Crystal record: In2AuSb3 (P-3m1)

This crystal was derived from In2AlSb3 (P-3m1; itself made from InSb by substitution) by replacing Al by Au.

How was it computed?
Structure relaxed by PBEsol in the program VASP. Relaxed separately: the machine-learned potential MACE-MPA-0.

Computing times, on virtual CPUs of a shared server
Method | k-points | One run
PBEsol (VASP) | 11×11×4 | 2.6 min on 2 CPUs
r2SCAN (VASP) | 11×11×4 | 3 min on 8 CPUs
MACE-MPA-0 | n/a | under 1 s on 1 CPU
One run is the wall time to compute the 6-atom cell from scratch, at fixed geometry with those k-points, plus any analysis of its bands, orbitals and charges, which differs between methods.

The density of states is a broadened average over interpolated bands, and can be 20% or more from the value at the Fermi level itself.

What does the calculation predict?
Method | Formation energy (eV/atom) | Volume per atom (Å³) | Bulk modulus (GPa) | Density of states at E_F (states/eV per atom)
PBEsol | −0.036 | 25.97 | n/a | 0.54
MACE-MPA-0 | −0.028 | 27.51 | 43 | n/a

It has no band gap in PBEsol.

What is known of its stability?
At 0 K, MACE-MPA-0 finds no imaginary vibration in a supercell of 24 atoms.

Where are the atoms?
Trigonal, P-3m1 (No. 164), with a = 4.213 Å, c = 10.137 Å
Au 1a (0, 0, 0)
In 2d (1/3, 2/3, 0.3306)
Sb 2d (2/3, 1/3, 0.1356), 1b (0, 0, 1/2)